Relaxed structures: Ba4O3

In Ba4O3, a fraction x of the Ba atoms was replaced by Sr. Every composition used one cell of 7 atoms with 4 of these sites, and the atoms and the lattice relaxed.

Ba4O3 (P-43m), relaxed in LAK (VASP):
{"group": "P-43m", "cell": {"a": 6.119}, "sites": [["Ba", "4e", 0.2667, 0.2667, 0.2667], ["O", "3c", 0, 0.5, 0.5]]}

Ba4O3 (P-43m), relaxed in vdW-DF-C09 (SIESTA):
{"group": "P-43m", "cell": {"a": 5.952}, "sites": [["Ba", "4e", 0.2624, 0.2624, 0.2624], ["O", "3c", 0, 0.5, 0.5]]}

Ba3SrO3 (R3m), relaxed in HSE06 (our DFT code):
{"group": "R3m", "cell": {"a": 8.393, "c": 10.412}, "sites": [["Ba", "9b", 0.0214, 0.5107, 0.2441], ["O", "9b", 0.0118, 0.5059, 0.9998], ["Sr", "3a", 0, 0, 0.2686]]}

Ba3SrO3 (R3m), relaxed in LAK (VASP):
{"group": "R3m", "cell": {"a": 8.483, "c": 10.538}, "sites": [["Ba", "9b", 0.0202, 0.5101, 0.2442], ["O", "9b", 0.0116, 0.5058, 0.9997], ["Sr", "3a", 0, 0, 0.2682]]}

Ba3SrO3 (R3m), relaxed in vdW-DF-C09 (SIESTA):
{"group": "R3m", "cell": {"a": 8.269, "c": 10.261}, "sites": [["Ba", "9b", 0.0151, 0.5076, 0.2457], ["O", "9b", 0.0115, 0.5058, 0.9995], ["Sr", "3a", 0, 0, 0.2644]]}

Ba2Sr2O3 (Cmm2), relaxed in HSE06 (our DFT code):
{"group": "Cmm2", "cell": {"a": 8.232, "b": 8.397, "c": 5.85}, "sites": [["Ba", "4d", 0.2358, 0.5, 0.2654], ["O", "2b", 0, 0.5, 0.9777], ["O", "4c", 0.25, 0.25, 0.5119], ["Sr", "4e", 0, 0.2672, 0.7338]]}

Ba2Sr2O3 (Cmm2), relaxed in PBEsol (our DFT code):
{"group": "Cmm2", "cell": {"a": 8.155, "b": 8.318, "c": 5.798}, "sites": [["Ba", "4d", 0.2364, 0.5, 0.2652], ["O", "2b", 0, 0.5, 0.9798], ["O", "4c", 0.25, 0.25, 0.5119], ["Sr", "4e", 0, 0.2684, 0.733]]}

Ba2Sr2O3 (Cmm2), relaxed in LDA (VASP):
{"group": "Cmm2", "cell": {"a": 8.075, "b": 8.225, "c": 5.736}, "sites": [["Ba", "4d", 0.237, 0.5, 0.2645], ["O", "2b", 0, 0.5, 0.9809], ["O", "4c", 0.25, 0.25, 0.5115], ["Sr", "4e", 0, 0.2677, 0.7335]]}

Ba2Sr2O3 (Cmm2), relaxed in LAK (VASP):
{"group": "Cmm2", "cell": {"a": 8.32, "b": 8.491, "c": 5.913}, "sites": [["Ba", "4d", 0.2365, 0.5, 0.2649], ["O", "2b", 0, 0.5, 0.9776], ["O", "4c", 0.25, 0.25, 0.5121], ["Sr", "4e", 0, 0.2667, 0.7342]]}

Ba2Sr2O3 (Cmm2), relaxed in vdW-DF-C09 (SIESTA):
{"group": "Cmm2", "cell": {"a": 8.137, "b": 8.294, "c": 5.761}, "sites": [["Ba", "4d", 0.24, 0.5, 0.261], ["O", "2b", 0, 0.5, 0.9783], ["O", "4c", 0.25, 0.25, 0.5126], ["Sr", "4e", 0, 0.2634, 0.7374]]}

BaSr3O3 (R3m), relaxed in HSE06 (our DFT code):
{"group": "R3m", "cell": {"a": 8.216, "c": 9.899}, "sites": [["Ba", "3a", 0, 0, 0.7367], ["O", "9b", 0.0112, 0.5056, 0.9999], ["Sr", "9b", 0.1766, 0.3532, 0.0879]]}

BaSr3O3 (R3m), relaxed in PBEsol (our DFT code):
{"group": "R3m", "cell": {"a": 8.147, "c": 9.814}, "sites": [["Ba", "3a", 0, 0, 0.7373], ["O", "9b", 0.0107, 0.5053, 0.9996], ["Sr", "9b", 0.1772, 0.3544, 0.088]]}

BaSr3O3 (R3m), relaxed in TM (VASP):
{"group": "R3m", "cell": {"a": 8.22, "c": 9.918}, "sites": [["Ba", "3a", 0, 0, 0.7375], ["O", "9b", 0.0107, 0.5053, 0.9997], ["Sr", "9b", 0.1763, 0.3526, 0.0878]]}

BaSr3O3 (R3m), relaxed in LAK (VASP):
{"group": "R3m", "cell": {"a": 8.302, "c": 10.005}, "sites": [["Ba", "3a", 0, 0, 0.7374], ["O", "9b", 0.0114, 0.5057, 0.9997], ["Sr", "9b", 0.1763, 0.3526, 0.0878]]}

BaSr3O3 (R3m), relaxed in vdW-DF-C09 (SIESTA):
{"group": "R3m", "cell": {"a": 8.12, "c": 9.79}, "sites": [["Ba", "3a", 0, 0, 0.7408], ["O", "9b", 0.0113, 0.5056, 0.9995], ["Sr", "9b", 0.1744, 0.3488, 0.0869]]}

Sr4O3 (P-43m), relaxed in HSE06 (our DFT code):
{"group": "P-43m", "cell": {"a": 5.686}, "sites": [["O", "3c", 0, 0.5, 0.5], ["Sr", "4e", 0.2627, 0.2627, 0.2627]]}

Sr4O3 (P-43m), relaxed in r2SCAN (our DFT code):
{"group": "P-43m", "cell": {"a": 5.695}, "sites": [["O", "3c", 0, 0.5, 0.5], ["Sr", "4e", 0.263, 0.263, 0.263]]}

Sr4O3 (P-43m), relaxed in TM (VASP):
{"group": "P-43m", "cell": {"a": 5.698}, "sites": [["O", "3c", 0, 0.5, 0.5], ["Sr", "4e", 0.2623, 0.2623, 0.2623]]}

Sr4O3 (P-43m), relaxed in LAK (VASP):
{"group": "P-43m", "cell": {"a": 5.745}, "sites": [["O", "3c", 0, 0.5, 0.5], ["Sr", "4e", 0.2623, 0.2623, 0.2623]]}

Sr4O3 (P-43m), relaxed in vdW-DF-C09 (SIESTA):
{"group": "P-43m", "cell": {"a": 5.629}, "sites": [["O", "3c", 0, 0.5, 0.5], ["Sr", "4e", 0.2597, 0.2597, 0.2597]]}
